BaRuAs2 (R-3m)

This crystal was built from BaRhAs2 (R-3m) by replacing Rh by Ru.

We optimised the atoms and lattice with plane-wave r2SCAN, keeping the symmetry. For comparison we relaxed it with PBEsol.

Computing times, on virtual CPUs of a shared AMD EPYC server
Method | k-points | One run
r2SCAN | 10×10×10 | 53 s on 1 CPU
PBEsol | 10×10×10 | 37 s on 1 CPU
r2SCAN+SOC | 10×10×10 | 1.8 min on 1 CPU
HSE06 | 8×8×8 | 47 s on 4 CPUs
PBEsol+DMFT (w2dynamics) | 10×10×10 | not given
One run is the wall time to compute the 4-atom cell from scratch, at fixed geometry with those k-points, plus any analysis of its bands, orbitals and charges, which differs between methods. DMFT's k-points and times are for primitive cells, which can have fewer atoms, and one run covers its bands and all the iterations of its loop.

The plasma energy is the unscreened one, from the bands' slopes on the Fermi surface, which was sampled on a fine grid of its own, and not on the k-mesh. It is not the plasmon's energy, which is shifted by transitions between bands. Among metals that have been measured, Drude fits to optical data mostly come within 10% of such values for simple and noble metals. They are up to about 40% lower for transition metals and their compounds, and lower still for strongly correlated ones. The mean over directions is a root mean square, and can be far from the value in any one direction: here the values in the basal plane and along c differ by a factor of up to 2.2. The resistivity is only the part that phonons cause in a perfect, ordered crystal, by the Boltzmann equation with harmonic phonons and no thermal expansion. In tests, half of 74 compounds measured 1.1 to 2 times r2SCAN's value, or 1.2 to 2.1 times PBEsol's, in part from their defects. A quarter measured more, carbides often several times as much, and a few about a third less than was computed. The mean over directions is the inverse of the mean conductivity, and is near a polycrystal's value.

Formation energy (eV/atom): r2SCAN gives −0.651, PBEsol gives −0.594
Volume per atom (Å³): r2SCAN gives 22.66, PBEsol gives 21.88
Resistivity from phonons at 300 K (mean over directions), in μΩ cm: PBEsol gives 49.3
Drude plasma energy (mean over directions), in eV: r2SCAN gives 3.16, PBEsol gives 3.37

It has no band gap in r2SCAN, and the states at the Fermi level are mainly Ru d and As p. It has none in HSE06 either. Dynamical mean-field theory (PBEsol+DMFT in w2dynamics; U = 4.7 eV and J = 0.62 eV on Ru d; a static U of 2 eV on As p) describes the paramagnet at 600 K. Such results depend on U and J, and some true Mott insulators stay metals. The paramagnet is a Fermi liquid. It has a mass enhancement of 1.1 and no large unscreened d moment.

At 0 K, r2SCAN finds an imaginary vibration in a supercell of 256 atoms, which may only come from too few k-points, though PBEsol finds no imaginary vibration in a supercell of 256 atoms.

Trigonal, R-3m (No. 166, hexagonal axes), with a = 4.260 Å, c = 17.297 Å
As 6c (0, 0, 0.2088)
Ru 3b (0, 0, 1/2)
Ba 3a (0, 0, 0)